Relaxed structures: InGaAl3N5

In InGaAl3N5, every In atom was replaced by Sc or Y. Each began in the structure of InGaAl3N5, and the atoms and the lattice relaxed within its symmetry.

InGaAl3N5 (Imm2), relaxed in r2SCAN (our DFT code):
{"group": "Imm2", "cell": {"a": 3.19, "b": 3.19, "c": 22.649}, "sites": [["Al", "2a", 0, 0, 0.2011], ["Al", "2a", 0, 0, 0.393], ["Al", "2a", 0, 0, 0.6082], ["Ga", "2a", 0, 0, 0.797], ["In", "2a", 0, 0, 0.0006], ["N", "2b", 0, 0.5, 0.0628], ["N", "2b", 0, 0.5, 0.2469], ["N", "2b", 0, 0.5, 0.4384], ["N", "2b", 0, 0.5, 0.6548], ["N", "2b", 0, 0.5, 0.8471]]}

InGaAl3N5 (Imm2), relaxed in LDA (CP2K):
{"group": "Imm2", "cell": {"a": 3.171, "b": 3.171, "c": 22.456}, "sites": [["Al", "2a", 0, 0, 0.2009], ["Al", "2a", 0, 0, 0.3932], ["Al", "2a", 0, 0, 0.6083], ["Ga", "2a", 0, 0, 0.7969], ["In", "2a", 0, 0, 0.0007], ["N", "2b", 0, 0.5, 0.063], ["N", "2b", 0, 0.5, 0.2466], ["N", "2b", 0, 0.5, 0.4384], ["N", "2b", 0, 0.5, 0.6547], ["N", "2b", 0, 0.5, 0.8473]]}

ScGaAl3N5 (Imm2), relaxed in PBEsol (our DFT code):
{"group": "Imm2", "cell": {"a": 3.175, "b": 3.175, "c": 22.529}, "sites": [["Al", "2a", 0, 0, 0.3937], ["Al", "2a", 0, 0, 0.605], ["Al", "2a", 0, 0, 0.7994], ["Ga", "2a", 0, 0, 0.2024], ["N", "2b", 0, 0.5, 0.0576], ["N", "2b", 0, 0.5, 0.2529], ["N", "2b", 0, 0.5, 0.4413], ["N", "2b", 0, 0.5, 0.6518], ["N", "2b", 0, 0.5, 0.8464], ["Sc", "2a", 0, 0, 0.9995]]}

ScGaAl3N5 (Imm2), relaxed in LDA (CP2K):
{"group": "Imm2", "cell": {"a": 3.148, "b": 3.149, "c": 22.348}, "sites": [["Al", "2b", 0, 0.5, 0.3938], ["Al", "2b", 0, 0.5, 0.6048], ["Al", "2b", 0, 0.5, 0.7997], ["Ga", "2b", 0, 0.5, 0.2024], ["N", "2a", 0, 0, 0.0576], ["N", "2a", 0, 0, 0.2533], ["N", "2a", 0, 0, 0.4411], ["N", "2a", 0, 0, 0.6515], ["N", "2a", 0, 0, 0.8465], ["Sc", "2b", 0, 0.5, 0.9994]]}

YGaAl3N5 (Imm2), relaxed in PBEsol (our DFT code):
{"group": "Imm2", "cell": {"a": 3.231, "b": 3.231, "c": 22.857}, "sites": [["Al", "2b", 0, 0.5, 0.3884], ["Al", "2b", 0, 0.5, 0.6103], ["Al", "2b", 0, 0.5, 0.7978], ["Ga", "2b", 0, 0.5, 0.2042], ["N", "2a", 0, 0, 0.0644], ["N", "2a", 0, 0, 0.253], ["N", "2a", 0, 0, 0.4344], ["N", "2a", 0, 0, 0.6553], ["N", "2a", 0, 0, 0.8428], ["Y", "2b", 0, 0.5, 0.9994]]}

YGaAl3N5 (Imm2), held on the lattice of InGaAl3N5, relaxed in r2SCAN (our DFT code):
{"group": "Imm2", "cell": {"a": 3.19, "b": 3.19, "c": 22.649}, "sites": [["Al", "2b", 0, 0.5, 0.2023], ["Al", "2b", 0, 0.5, 0.3893], ["Al", "2b", 0, 0.5, 0.6121], ["Ga", "2b", 0, 0.5, 0.7957], ["N", "2a", 0, 0, 0.0664], ["N", "2a", 0, 0, 0.2468], ["N", "2a", 0, 0, 0.4349], ["N", "2a", 0, 0, 0.6574], ["N", "2a", 0, 0, 0.8445], ["Y", "2b", 0, 0.5, 0.0006]]}

YGaAl3N5 (Imm2), held on the lattice of InGaAl3N5, relaxed in PBEsol (our DFT code):
{"group": "Imm2", "cell": {"a": 3.195, "b": 3.195, "c": 22.614}, "sites": [["Al", "2a", 0, 0, 0.2022], ["Al", "2a", 0, 0, 0.3897], ["Al", "2a", 0, 0, 0.6117], ["Ga", "2a", 0, 0, 0.7958], ["N", "2b", 0, 0.5, 0.0658], ["N", "2b", 0, 0.5, 0.2469], ["N", "2b", 0, 0.5, 0.4354], ["N", "2b", 0, 0.5, 0.6572], ["N", "2b", 0, 0.5, 0.8447], ["Y", "2a", 0, 0, 0.0006]]}

YGaAl3N5 (Imm2), held on the lattice of InGaAl3N5, relaxed in LDA (CP2K):
{"group": "Imm2", "cell": {"a": 3.171, "b": 3.171, "c": 22.455}, "sites": [["Al", "2a", 0, 0, 0.2019], ["Al", "2a", 0, 0, 0.3899], ["Al", "2a", 0, 0, 0.6117], ["Ga", "2a", 0, 0, 0.7958], ["N", "2b", 0, 0.5, 0.0659], ["N", "2b", 0, 0.5, 0.2465], ["N", "2b", 0, 0.5, 0.4355], ["N", "2b", 0, 0.5, 0.6571], ["N", "2b", 0, 0.5, 0.845], ["Y", "2a", 0, 0, 0.0007]]}
